Relaxed structures from a DFT study of P on Ti's site in SrTiO3 (Pm-3m)

They can include metastable forms and reference structures, such as a clean host or a free molecule. Learned potentials proposed many of the starting structures, and made any amorphous part.

A periodic cell (O36PSr12Ti11, charge +1), relaxed in r2SCAN:
60
Lattice="3.9067 7.8133 3.9067 3.9067 3.9067 -7.8133 -3.9067 7.8133 -3.9067" pbc="T T T"
Ti 1.955 9.745 -9.76
O 0.005 9.805 -9.76
O 1.951 11.915 -9.768
O 1.953 13.676 -8.004
Sr 3.867 11.752 -7.851
O 1.969 5.857 -7.816
Sr 0.003 7.812 -7.811
O -1.963 9.758 -7.786
O 1.942 9.801 -7.819
Sr 0.035 11.756 -7.845
Sr 3.867 15.587 -7.847
O 1.974 3.906 -5.875
O 0.026 5.854 -5.867
Ti 1.945 5.862 -5.854
O 4.088 5.862 -5.864
O 1.981 7.805 -5.875
Ti -1.949 9.77 -5.875
Ti 1.954 9.765 -5.861
O 1.968 11.729 -5.892
O 3.909 13.673 -5.881
Ti 5.858 13.665 -5.859
O 1.968 15.627 -5.882
O -1.967 7.813 -5.839
O 3.912 9.732 -5.849
O -0.011 9.75 -5.83
Ti 1.946 13.67 -5.84
Sr 0.002 3.905 -3.903
O 1.984 5.844 -3.918
O -1.949 5.896 -3.903
Sr -3.871 7.847 -3.871
Sr -0.034 7.848 -3.869
Sr 3.935 7.777 -3.939
O 5.854 9.73 -3.912
O 1.924 9.783 -3.897
Sr -0.036 11.684 -3.877
Sr 3.903 11.716 -3.908
O 1.962 13.681 -3.935
O -1.954 9.769 -3.721
O -1.954 3.942 -1.953
O -0.006 5.894 -1.966
Ti 1.948 5.859 -1.953
O 3.916 5.875 -1.983
P -1.952 9.766 -1.954
O -0.176 9.77 -1.953
Ti 1.957 9.763 -1.959
Ti 5.873 9.766 -1.972
O -1.953 11.532 -1.955
O -0.005 13.635 -1.962
O -0.003 1.951 -1.934
O 1.939 3.898 -1.924
O 1.926 7.822 -1.94
O 3.881 9.774 -1.946
O 1.935 11.72 -1.939
Ti 1.936 13.673 -1.93
Sr 0.034 3.871 0.033
O 1.963 5.825 0.004
Sr 3.899 7.811 -0.002
O 1.937 9.769 0.002
Ti 1.948 5.868 1.948
O 1.952 7.779 1.951

A periodic cell (O36PSr12Ti11, charge -1), relaxed in r2SCAN:
60
Lattice="3.9067 7.8133 3.9067 3.9067 3.9067 -7.8133 -3.9067 7.8133 -3.9067" pbc="T T T"
Ti 1.975 9.705 -9.719
O -0.001 9.872 -9.581
O 2.092 11.764 -9.58
P 2.202 13.397 -9.485
O 1.866 13.591 -7.904
Sr 3.927 3.977 -7.776
O 2.18 9.663 -7.812
Sr -0.07 11.771 -7.817
Sr 3.889 15.661 -7.813
Sr 4.008 7.726 -7.673
Sr 3.977 11.617 -7.697
O 0.022 9.785 -6.201
O 3.89 13.673 -6.059
O 3.681 5.719 -5.958
Ti 1.903 5.892 -5.89
Ti -1.966 9.781 -5.868
Ti 1.897 9.788 -5.872
O 1.932 11.718 -5.929
O 1.972 15.614 -5.934
O 1.919 7.826 -5.799
O 5.903 7.979 -5.786
Ti 5.859 9.76 -5.826
O 5.867 11.799 -5.836
O 0.006 13.696 -5.793
Ti 1.964 13.675 -5.804
O -0.105 5.849 -5.698
O 3.885 9.814 -5.666
O -1.608 9.638 -4.135
Sr 3.931 7.754 -3.98
Sr -0.01 3.917 -3.896
O 2.002 5.844 -3.889
Sr 0.02 7.77 -3.92
O 1.665 9.812 -3.904
O 6.053 9.859 -3.893
Sr -0.09 11.713 -3.854
Sr 3.892 11.724 -3.901
O 2.092 13.609 -3.949
O 5.617 13.758 -3.926
Sr 3.873 15.643 -3.926
O 3.846 9.699 -2.197
O -0.023 5.833 -2.111
O -0.002 13.749 -2.133
O 1.92 15.618 -2.12
O 1.967 3.919 -1.956
Ti 1.931 5.87 -1.97
O 1.895 7.81 -1.975
Ti 1.986 9.763 -1.973
Ti 5.86 9.818 -1.96
O 5.672 11.708 -1.974
O 1.856 11.702 -1.916
Ti 1.913 13.714 -1.922
O -0.019 2.021 -1.76
O -0.08 9.657 -1.634
O 5.629 9.775 -0.088
O 1.812 5.886 -0.013
Sr 3.896 7.815 -0.026
O 2.136 9.758 -0.012
O 1.763 13.805 0.016
Ti 1.949 9.757 1.943
O 1.875 11.756 1.871

A periodic cell (O78PSr26Ti25, charge +1), relaxed in r2SCAN:
130
Lattice="11.72 3.9067 0 0 11.72 -3.9067 3.9067 0 11.72" pbc="T T T"
O 0.005 5.882 -1.958
Ti 1.959 9.752 -1.953
Ti 5.861 9.769 -1.958
O 7.81 9.791 -1.955
O 9.771 11.732 -1.965
O 1.954 11.92 -1.952
O 7.772 13.688 -1.954
Ti 9.782 13.676 -1.955
O 11.721 13.711 -1.951
O 5.851 7.825 -1.948
O 1.952 7.855 -1.936
O 3.892 9.808 -1.948
Ti 9.773 9.76 -1.947
O 5.826 11.739 -1.945
Sr 0.04 0.032 0.039
O 5.82 1.958 0.014
Sr 3.869 3.869 0.036
Sr 7.809 3.905 -0.002
O 1.959 5.831 0.009
O 5.879 5.865 0.008
O 9.803 5.858 0.002
Sr 3.909 7.817 0
Sr 7.813 7.818 0.002
Sr 11.754 7.778 0.041
O 1.945 9.795 -0.007
O 5.864 9.766 0.007
O 9.762 9.765 -0.005
Sr 7.815 11.715 -0.001
Sr 11.712 11.718 0.002
Sr 3.869 11.752 -0.039
O 9.745 13.668 -0.006
O 1.951 1.953 0.197
Ti 5.861 1.952 1.944
O 9.792 3.914 1.947
O 1.95 7.772 1.939
O 9.8 7.793 1.948
O 11.732 9.723 1.95
Ti 5.853 9.771 1.946
O 1.954 11.721 1.918
O 7.8 13.663 1.948
Ti 9.77 13.68 1.949
P 1.952 1.952 1.954
O 3.715 1.956 1.954
O 1.952 3.708 1.952
O 5.832 3.898 1.961
O 3.904 5.823 1.951
O 7.853 5.845 1.954
Ti 1.942 5.87 1.953
Ti 5.839 5.857 1.954
Ti 9.759 5.859 1.964
O 11.913 5.857 1.954
O 5.853 7.801 1.965
O 3.9 9.744 1.96
O 7.815 9.74 1.958
Ti 1.949 9.787 1.953
Ti 9.764 9.763 1.96
O 5.861 11.716 1.972
O 9.775 11.707 1.952
O 11.716 13.654 1.956
O 1.955 1.953 3.709
O 5.823 1.955 3.907
Sr 3.866 3.873 3.871
Sr 7.813 3.906 3.909
Sr 11.755 3.943 3.873
O 1.959 5.827 3.888
O 5.876 5.859 3.911
O 9.805 5.854 3.894
Sr 3.905 7.814 3.912
Sr 7.813 7.815 3.911
Sr 11.755 7.779 3.875
O 5.856 9.776 3.919
O 9.764 9.765 3.905
Sr 3.907 11.715 3.909
Sr 7.817 11.714 3.908
Sr 11.714 11.719 3.913
O 9.743 13.673 3.911
O 13.663 13.677 3.895
O 3.898 1.944 5.833
Ti 5.856 1.949 5.838
O 11.738 5.854 5.826
O 13.679 7.799 5.817
O 13.671 11.717 5.837
O 5.864 3.899 5.886
O 9.766 3.9 5.863
O 3.912 5.862 5.861
Ti 5.853 5.851 5.854
O 7.824 5.855 5.851
Ti 9.768 5.863 5.862
Ti 13.673 5.869 5.87
O 5.861 7.815 5.883
O 9.765 7.809 5.863
O 3.9 9.764 5.86
Ti 5.862 9.762 5.862
O 7.809 9.764 5.861
Ti 9.767 9.764 5.861
O 11.722 9.767 5.861
Ti 13.671 9.767 5.859
O 5.855 11.732 5.905
O 9.765 11.723 5.858
Ti 9.761 13.671 5.86
O 11.708 13.68 5.869
Ti 13.68 13.682 5.866
Sr 3.907 3.909 7.813
Sr 7.815 3.905 7.813
Sr 11.715 3.909 7.816
O 5.868 5.857 7.827
O 9.788 5.861 7.812
O 13.687 5.862 7.772
Sr 3.905 7.812 7.809
Sr 7.816 7.813 7.81
Sr 11.716 7.816 7.813
O 5.854 9.798 7.833
O 9.768 9.766 7.817
O 13.677 9.756 7.802
Sr 7.778 11.749 7.847
Sr 11.718 11.717 7.808
O 13.655 13.674 7.81
O 5.846 1.948 7.856
O 13.669 3.913 9.743
O 13.671 7.815 9.749
Ti 5.859 1.94 9.76
O 3.914 1.96 9.796
O 7.793 1.959 9.802
O 5.857 3.905 9.803
O 9.764 3.913 9.766
Ti 5.861 5.837 9.771
O 7.815 5.88 9.767
Ti 9.761 5.854 9.776
O 11.731 5.869 9.774
Ti 13.678 5.86 9.791

A periodic cell (O36PSr12Ti11, charge +1), relaxed in HSE06:
60
Lattice="3.9067 7.8133 3.9067 3.9067 3.9067 -7.8133 -3.9067 7.8133 -3.9067" pbc="T T T"
Sr 0.059 11.799 -11.656
O 0.005 9.803 -9.761
P 1.949 13.673 -9.767
Ti 1.97 9.706 -9.742
O 1.954 13.677 -8.016
Sr 0.062 11.782 -7.87
Sr 3.841 11.783 -7.873
Sr 3.841 15.546 -7.874
O 1.967 5.858 -7.823
Sr -0.003 7.805 -7.801
O -1.962 9.759 -7.782
O 1.941 9.797 -7.822
O 0.028 5.854 -5.868
Ti 1.887 5.864 -5.853
O 4.094 5.865 -5.863
O 1.983 7.806 -5.878
Ti -1.947 9.772 -5.928
Ti 1.95 9.765 -5.856
O 1.969 11.728 -5.892
O 3.917 13.674 -5.879
Ti 5.859 13.663 -5.859
O 1.967 15.633 -5.877
O -1.966 7.807 -5.839
O 3.914 9.734 -5.848
O -0.012 9.752 -5.83
Ti 1.945 13.666 -5.79
Sr 3.96 7.751 -3.964
Sr 0.009 3.899 -3.907
O 1.986 5.844 -3.919
O -1.947 5.897 -3.904
O 5.852 9.73 -3.91
O 1.923 9.783 -3.897
Sr -0.059 11.658 -3.852
Sr 3.896 11.723 -3.903
O 1.962 13.68 -3.94
Sr -0.052 7.876 -3.848
O -1.951 9.769 -3.709
O -1.954 3.946 -1.953
O -0.007 5.892 -1.968
Ti 1.952 5.859 -1.957
O 3.919 5.875 -1.986
O -1.951 8.017 -1.958
O -0.19 9.769 -1.955
Ti 2.008 9.761 -1.96
Ti 5.912 9.765 -2.013
O -1.952 11.526 -1.956
O 5.876 11.713 -1.965
O -0.005 13.638 -1.959
O -0.008 1.951 -1.936
O 1.939 3.898 -1.924
O 1.923 7.821 -1.937
O 3.874 9.773 -1.944
O 1.939 11.726 -1.94
Ti 1.894 13.672 -1.891
O 1.966 5.829 0.007
Sr 3.906 7.817 -0.008
O 1.938 9.767 0.008
Sr 0.059 3.838 0.057
Ti 1.932 5.904 1.932
O 1.951 7.771 1.951

A periodic cell (O36PSr12Ti11, net moment 1 μB), relaxed in HSE06:
60
Lattice="3.9067 7.8133 3.9067 3.9067 3.9067 -7.8133 -3.9067 7.8133 -3.9067" pbc="T T T"
Ti 1.964 9.704 -9.751
O 0.007 9.803 -9.764
O 1.951 13.675 -8.021
Sr 0.061 11.775 -7.865
Sr 3.844 11.766 -7.872
Sr 3.843 15.566 -7.871
O 1.965 5.86 -7.82
Sr 0.006 7.813 -7.806
O -1.96 9.757 -7.796
O 1.937 9.8 -7.83
O 0.021 5.853 -5.864
Ti 1.907 5.867 -5.851
O 4.1 5.861 -5.863
O 1.981 7.806 -5.878
Ti -1.947 9.775 -5.917
O 1.973 11.731 -5.889
O 3.91 13.672 -5.877
Ti 5.858 13.667 -5.859
O 1.969 15.623 -5.878
O -1.968 7.816 -5.841
O 3.918 9.735 -5.849
O -0.012 9.753 -5.833
Ti 1.948 9.763 -5.849
Ti 1.943 13.664 -5.802
Sr 3.957 7.758 -3.964
Sr 0.004 3.907 -3.902
O 1.982 5.844 -3.918
O -1.949 5.897 -3.895
O 5.854 9.728 -3.918
O 1.926 9.782 -3.898
Sr -0.061 11.663 -3.855
Sr 3.901 11.716 -3.91
O 1.96 13.682 -3.926
Sr -3.848 7.871 -3.849
Sr -0.053 7.867 -3.846
O -1.952 9.768 -3.702
O -1.956 3.935 -1.955
O -0.012 5.89 -1.966
Ti 1.954 5.861 -1.965
O 3.918 5.873 -1.982
O -1.953 8.028 -1.955
P -1.954 9.766 -1.953
O -0.19 9.77 -1.953
Ti 1.994 9.758 -1.962
Ti 5.889 9.768 -1.986
O -1.955 11.511 -1.956
O 5.875 11.719 -1.97
O -0.007 13.637 -1.957
O -0.004 1.953 -1.938
O 1.934 3.895 -1.926
O 1.925 7.82 -1.936
O 3.885 9.772 -1.949
O 1.939 11.721 -1.936
Ti 1.919 13.671 -1.919
O 1.968 5.826 0.015
Sr 3.898 7.811 -0.006
O 1.941 9.765 0.007
Sr 0.057 3.858 0.055
Ti 1.94 5.912 1.938
O 1.953 7.784 1.953

A periodic cell (O36PSr12Ti11, charge -1), relaxed in HSE06:
60
Lattice="3.9067 7.8133 3.9067 3.9067 3.9067 -7.8133 -3.9067 7.8133 -3.9067" pbc="T T T"
Sr 0.03 11.781 -11.679
Ti 1.987 9.699 -9.704
O -0.005 9.877 -9.596
O 2.102 11.747 -9.565
P 2.207 13.391 -9.485
O 1.867 13.586 -7.893
O 2.169 9.647 -7.813
Sr -0.058 11.776 -7.812
Sr 3.89 15.65 -7.807
Sr 4.017 7.725 -7.667
Sr 3.97 11.625 -7.698
O 0.029 9.786 -6.208
O 3.653 5.732 -5.983
O 3.889 13.676 -6.036
Ti 1.908 5.886 -5.885
Ti -1.956 9.778 -5.867
Ti 1.893 9.782 -5.865
O 1.926 11.709 -5.914
O 5.865 11.817 -5.851
O 1.968 15.613 -5.941
O 1.903 7.823 -5.798
O 5.88 8.008 -5.789
Ti 5.865 9.76 -5.814
Ti 1.965 13.671 -5.804
O -0.12 5.852 -5.728
O 3.881 9.823 -5.681
O -1.611 9.645 -4.166
Sr 3.933 7.749 -3.966
O 2.06 13.616 -3.967
Sr 0 3.918 -3.904
O 1.982 5.854 -3.888
Sr 0.022 7.771 -3.902
O 1.668 9.801 -3.9
O 6.037 9.874 -3.892
Sr 3.888 11.727 -3.9
O 5.62 13.758 -3.931
Sr 3.872 15.643 -3.924
Sr -0.074 11.71 -3.848
O 3.832 9.704 -2.191
O -0.021 5.816 -2.098
O -0.005 13.746 -2.114
O 1.914 15.613 -2.127
O 1.977 3.918 -1.975
Ti 1.938 5.866 -1.967
O 1.909 7.806 -1.978
Ti 1.997 9.761 -1.963
Ti 5.876 9.822 -1.954
O 5.667 11.7 -1.97
O 3.91 5.884 -1.905
O 1.854 11.699 -1.924
Ti 1.913 13.722 -1.906
O -0.019 2.031 -1.767
O -0.068 9.652 -1.62
O 5.632 9.768 -0.101
O 1.823 5.888 -0.018
Sr 3.897 7.807 -0.023
O 2.143 9.767 -0.009
O 1.781 13.806 0.009
Ti 1.953 9.751 1.949
O 1.873 11.774 1.865

A periodic cell (O36PSr12Ti11, charge +1), relaxed in DD-RSH-CAM:
60
Lattice="3.9067 7.8133 3.9067 3.9067 3.9067 -7.8133 -3.9067 7.8133 -3.9067" pbc="T T T"
O 0.008 9.801 -9.765
Ti 1.973 9.694 -9.742
O 1.957 13.678 -8.027
Sr 0.071 11.796 -7.876
Sr 3.835 11.792 -7.882
Sr 3.834 15.533 -7.883
Sr -0.001 7.808 -7.799
O -1.962 9.759 -7.785
O 1.942 9.797 -7.826
O 0.026 5.853 -5.868
O 4.106 5.864 -5.864
O 1.977 7.805 -5.877
Ti -1.944 9.774 -5.941
Ti 1.95 9.765 -5.857
O 1.969 11.73 -5.889
O 3.913 13.675 -5.874
Ti 5.857 13.665 -5.859
O 1.971 15.631 -5.878
Ti 1.875 5.867 -5.85
O 3.917 9.737 -5.849
O -0.012 9.751 -5.836
Ti 1.941 13.664 -5.777
Sr 3.967 7.738 -3.975
Sr 0.01 3.901 -3.909
O 1.979 5.844 -3.918
O -1.951 5.894 -3.901
O 5.857 9.732 -3.913
O 1.927 9.783 -3.897
Sr 3.893 11.719 -3.904
O 1.96 13.68 -3.936
O 5.872 13.668 -3.915
Sr -3.833 7.904 -3.833
Sr -0.065 7.888 -3.836
Sr -0.073 11.644 -3.847
O -1.954 9.77 -3.699
O -1.952 3.943 -1.951
O -0.01 5.888 -1.966
Ti 1.952 5.859 -1.956
O 3.919 5.875 -1.98
O -1.952 8.027 -1.956
P -1.955 9.767 -1.954
O -0.196 9.77 -1.952
Ti 2.025 9.758 -1.962
Ti 5.924 9.765 -2.023
O -1.951 11.518 -1.954
O 5.877 11.715 -1.97
O -0.007 13.639 -1.956
O -0.007 1.949 -1.939
O 1.936 3.897 -1.928
O 1.926 7.821 -1.94
O 3.879 9.773 -1.947
O 1.937 11.724 -1.938
Ti 1.884 13.672 -1.881
O 1.937 15.622 -1.935
O 1.965 5.83 0.01
Sr 3.902 7.816 -0.014
O 1.941 9.769 0.007
Sr 0.069 3.831 0.069
Ti 1.929 5.918 1.929
O 1.952 7.775 1.952

A periodic cell (O36PSr12Ti11, charge -1), relaxed in DD-RSH-CAM:
60
Lattice="3.9067 7.8133 3.9067 3.9067 3.9067 -7.8133 -3.9067 7.8133 -3.9067" pbc="T T T"
Sr 0.038 11.796 -11.671
Ti 1.999 9.686 -9.696
O -0.005 9.877 -9.622
O 2.112 11.733 -9.553
P 2.23 13.363 -9.458
O 1.896 13.564 -7.878
O 2.143 9.65 -7.817
Sr -0.06 11.772 -7.809
Sr 3.892 15.649 -7.806
Sr 3.977 11.615 -7.688
Sr 4.039 7.704 -7.647
O 0.026 9.788 -6.198
O 3.629 5.752 -5.971
O 3.884 13.676 -6.012
O 1.966 15.614 -5.952
Ti 1.897 5.883 -5.876
Ti -1.952 9.778 -5.885
Ti 1.893 9.78 -5.864
O 1.924 11.711 -5.902
O 1.89 7.83 -5.801
O 5.876 8.035 -5.787
Ti 5.875 9.773 -5.808
Ti 1.966 13.666 -5.798
O 3.873 9.826 -5.704
O -1.642 9.659 -4.189
Sr 3.941 7.747 -3.971
O 2.028 13.624 -3.968
Sr 0.002 3.914 -3.9
O 1.951 5.86 -3.894
Sr 0.018 7.78 -3.906
O 1.68 9.798 -3.9
O 6.012 9.888 -3.892
Sr 3.884 11.729 -3.896
O 5.637 13.751 -3.936
Sr 3.879 15.637 -3.919
Sr -0.079 11.702 -3.841
O 3.832 9.714 -2.173
O -0.02 5.815 -2.079
O -0.005 13.755 -2.085
O 1.915 15.614 -2.128
O 1.976 3.924 -1.992
Ti 1.939 5.867 -1.97
O 1.917 7.808 -1.979
Ti 2.008 9.756 -1.956
Ti 5.88 9.824 -1.96
O 5.669 11.703 -1.963
O 3.908 5.885 -1.939
O 1.844 11.697 -1.927
Ti 1.911 13.726 -1.905
O 3.778 13.665 -1.852
O -0.023 2.03 -1.795
O -0.059 9.631 -1.622
O 5.653 9.763 -0.112
O 1.849 5.89 -0.027
Sr 3.901 7.808 -0.021
O 2.125 9.771 -0.013
O 1.805 13.806 0.007
O 1.87 11.769 1.862
O 1.951 7.913 1.952
Ti 1.953 9.751 1.953

A periodic cell (O36PSr12Ti11, net moment 1 μB), relaxed in DD-RSH-CAM:
60
Lattice="3.9067 7.8133 3.9067 3.9067 3.9067 -7.8133 -3.9067 7.8133 -3.9067" pbc="T T T"
Ti 1.966 9.695 -9.751
O 0.01 9.803 -9.764
P 1.952 13.674 -9.767
O 1.956 13.676 -8.026
Sr 0.07 11.784 -7.875
Sr 3.839 11.779 -7.876
Sr 3.839 15.553 -7.875
O 1.965 5.858 -7.824
Sr 0.006 7.809 -7.8
O -1.957 9.757 -7.8
O 1.94 9.802 -7.834
O 0.016 5.855 -5.863
Ti 1.889 5.866 -5.852
O 4.101 5.862 -5.863
O 1.983 7.803 -5.88
Ti -1.949 9.773 -5.933
O 1.975 11.736 -5.889
O 5.859 11.688 -5.858
O 0.018 13.685 -5.891
O 3.911 13.673 -5.871
O 1.973 15.625 -5.879
O 3.919 9.736 -5.85
O -0.015 9.754 -5.833
Ti 1.947 9.763 -5.847
Ti 1.947 13.666 -5.785
Sr 3.966 7.75 -3.971
O 1.984 5.844 -3.921
O -1.949 5.9 -3.893
O 5.855 9.725 -3.92
O 1.922 9.782 -3.896
Sr 3.898 11.717 -3.903
O 1.955 13.682 -3.922
Sr -3.838 7.884 -3.84
Sr -0.065 7.874 -3.842
Sr -0.073 11.655 -3.849
O -1.953 9.769 -3.697
O -1.952 3.938 -1.952
O -0.014 5.889 -1.963
Ti 1.957 5.862 -1.965
O -1.951 8.035 -1.954
O -0.194 9.77 -1.951
Ti 2.012 9.759 -1.96
O 3.89 9.771 -1.953
Ti 5.9 9.768 -1.996
O -1.952 11.506 -1.952
O 5.88 11.714 -1.973
O -0.01 13.637 -1.956
O -0.005 1.952 -1.941
O 1.93 3.889 -1.929
O 1.92 7.823 -1.938
O 1.932 11.726 -1.936
Ti 1.909 13.669 -1.908
O 1.933 15.627 -1.935
O 1.967 5.825 0.021
Sr 3.895 7.815 -0.015
O 1.941 9.766 0.011
Sr 3.911 11.718 -0.005
Sr 0.067 3.843 0.065
Ti 1.937 5.922 1.936
Ti 1.952 9.761 1.953
